Relaxed structures: Sc4Ir3

A uniaxial stress strained Sc4Ir3 along [11-20]. Positive strain is tensile. The atoms and the rest of the lattice relaxed, so that the only stress is the imposed one.

Sc4Ir3 (R-3m), relaxed in PBEsol:
{"group": "R-3m", "cell": {"a": 4.49, "c": 21.861}, "sites": [["Ir", "3a", 0, 0, 0], ["Ir", "6c", 0, 0, 0.2515], ["Sc", "6c", 0, 0, 0.1269], ["Sc", "6c", 0, 0, 0.3781]]}

Sc4Ir3 (R-3m), relaxed in HSE06:
{"group": "R-3m", "cell": {"a": 4.515, "c": 22.05}, "sites": [["Ir", "3a", 0, 0, 0], ["Ir", "6c", 0, 0, 0.2519], ["Sc", "6c", 0, 0, 0.1269], ["Sc", "6c", 0, 0, 0.3783]]}

Sc4Ir3 (R-3m), -1% uniaxial strain along [11-20], relaxed in r2SCAN:
{"group": "C2/m", "cell": {"a": 7.85, "b": 4.473, "c": 7.832, "beta": 109.34}, "sites": [["Ir", "2a", 0, 0, 0], ["Ir", "4i", 0.2483, 0.5, 0.2469], ["Sc", "4i", 0.1225, 0.5, 0.8666], ["Sc", "4i", 0.1262, 0, 0.3804]]}

Sc4Ir3 (R-3m), -1% uniaxial strain along [11-20], relaxed in PBEsol:
{"group": "C2/m", "cell": {"a": 7.802, "b": 4.445, "c": 7.757, "beta": 109.42}, "sites": [["Ir", "2a", 0, 0, 0], ["Ir", "4i", 0.2478, 0.5, 0.2457], ["Sc", "4i", 0.1223, 0.5, 0.8659], ["Sc", "4i", 0.1262, 0, 0.3808]]}

Sc4Ir3 (R-3m), -1% uniaxial strain along [11-20], relaxed in HSE06:
{"group": "C2/m", "cell": {"a": 7.846, "b": 4.47, "c": 7.822, "beta": 109.34}, "sites": [["Ir", "2a", 0, 0, 0], ["Ir", "4i", 0.2476, 0.5, 0.2447], ["Sc", "4i", 0.1221, 0.5, 0.8655], ["Sc", "4i", 0.1264, 0, 0.3807]]}

Sc4Ir3 (R-3m), -0.5% uniaxial strain along [11-20], relaxed in r2SCAN:
{"group": "C2/m", "cell": {"a": 7.838, "b": 4.495, "c": 7.82, "beta": 109.43}, "sites": [["Ir", "2a", 0, 0, 0], ["Ir", "4i", 0.2486, 0.5, 0.2468], ["Sc", "4i", 0.1223, 0.5, 0.8665], ["Sc", "4i", 0.1265, 0, 0.3803]]}

Sc4Ir3 (R-3m), -0.5% uniaxial strain along [11-20], relaxed in PBEsol:
{"group": "C2/m", "cell": {"a": 7.789, "b": 4.467, "c": 7.745, "beta": 109.5}, "sites": [["Ir", "2a", 0, 0, 0], ["Ir", "4i", 0.2482, 0.5, 0.2456], ["Sc", "4i", 0.1221, 0.5, 0.8658], ["Sc", "4i", 0.1266, 0, 0.3807]]}

Sc4Ir3 (R-3m), -0.5% uniaxial strain along [11-20], relaxed in HSE06:
{"group": "C2/m", "cell": {"a": 7.833, "b": 4.493, "c": 7.81, "beta": 109.43}, "sites": [["Ir", "2a", 0, 0, 0], ["Ir", "4i", 0.2479, 0.5, 0.2445], ["Sc", "4i", 0.1219, 0.5, 0.8654], ["Sc", "4i", 0.1267, 0, 0.3807]]}

Sc4Ir3 (R-3m), +0.5% uniaxial strain along [11-20], relaxed in r2SCAN:
{"group": "C2/m", "cell": {"a": 7.813, "b": 4.541, "c": 7.798, "beta": 109.6}, "sites": [["Ir", "2a", 0, 0, 0], ["Ir", "4i", 0.2492, 0.5, 0.2465], ["Sc", "4i", 0.1219, 0.5, 0.8663], ["Sc", "4i", 0.127, 0, 0.3802]]}

Sc4Ir3 (R-3m), +0.5% uniaxial strain along [11-20], relaxed in PBEsol:
{"group": "C2/m", "cell": {"a": 7.765, "b": 4.512, "c": 7.724, "beta": 109.67}, "sites": [["Ir", "2a", 0, 0, 0], ["Ir", "4i", 0.2488, 0.5, 0.2453], ["Sc", "4i", 0.1217, 0.5, 0.8655], ["Sc", "4i", 0.1272, 0, 0.3806]]}

Sc4Ir3 (R-3m), +0.5% uniaxial strain along [11-20], relaxed in HSE06:
{"group": "C2/m", "cell": {"a": 7.808, "b": 4.538, "c": 7.787, "beta": 109.63}, "sites": [["Ir", "2a", 0, 0, 0], ["Ir", "4i", 0.2484, 0.5, 0.2443], ["Sc", "4i", 0.1216, 0.5, 0.8651], ["Sc", "4i", 0.1271, 0, 0.3807]]}

Sc4Ir3 (R-3m), +1% uniaxial strain along [11-20], relaxed in r2SCAN:
{"group": "C2/m", "cell": {"a": 7.802, "b": 4.563, "c": 7.788, "beta": 109.7}, "sites": [["Ir", "2a", 0, 0, 0], ["Ir", "4i", 0.2494, 0.5, 0.2464], ["Sc", "4i", 0.1218, 0.5, 0.8662], ["Sc", "4i", 0.1273, 0, 0.3802]]}

Sc4Ir3 (R-3m), +1% uniaxial strain along [11-20], relaxed in PBEsol:
{"group": "C2/m", "cell": {"a": 7.753, "b": 4.535, "c": 7.714, "beta": 109.76}, "sites": [["Ir", "2a", 0, 0, 0], ["Ir", "4i", 0.2491, 0.5, 0.2452], ["Sc", "4i", 0.1215, 0.5, 0.8654], ["Sc", "4i", 0.1275, 0, 0.3806]]}

Sc4Ir3 (R-3m), +1% uniaxial strain along [11-20], relaxed in HSE06:
{"group": "C2/m", "cell": {"a": 7.797, "b": 4.56, "c": 7.775, "beta": 109.73}, "sites": [["Ir", "2a", 0, 0, 0], ["Ir", "4i", 0.2486, 0.5, 0.2442], ["Sc", "4i", 0.1214, 0.5, 0.8649], ["Sc", "4i", 0.1274, 0, 0.3807]]}

Sc4Ir3 (R-3m), +1% uniaxial strain along [11-20], other dimensions held, relaxed in r2SCAN:
{"group": "C2/m", "cell": {"a": 7.825, "b": 4.563, "c": 7.809, "beta": 109.51}, "sites": [["Ir", "2a", 0, 0, 0], ["Ir", "4i", 0.2492, 0.5, 0.2465], ["Sc", "4i", 0.122, 0.5, 0.8667], ["Sc", "4i", 0.127, 0, 0.3799]]}

Sc4Ir3 (R-3m), +1% uniaxial strain along [11-20], other dimensions held, relaxed in PBEsol:
{"group": "C2/m", "cell": {"a": 7.777, "b": 4.535, "c": 7.734, "beta": 109.58}, "sites": [["Ir", "2a", 0, 0, 0], ["Ir", "4i", 0.2489, 0.5, 0.2453], ["Sc", "4i", 0.1217, 0.5, 0.8659], ["Sc", "4i", 0.1272, 0, 0.3802]]}

Sc4Ir3 (R-3m), +1% uniaxial strain along [11-20], other dimensions held, relaxed in HSE06:
{"group": "C2/m", "cell": {"a": 7.82, "b": 4.56, "c": 7.799, "beta": 109.53}, "sites": [["Ir", "2a", 0, 0, 0], ["Ir", "4i", 0.2484, 0.5, 0.2442], ["Sc", "4i", 0.1217, 0.5, 0.8655], ["Sc", "4i", 0.127, 0, 0.3803]]}
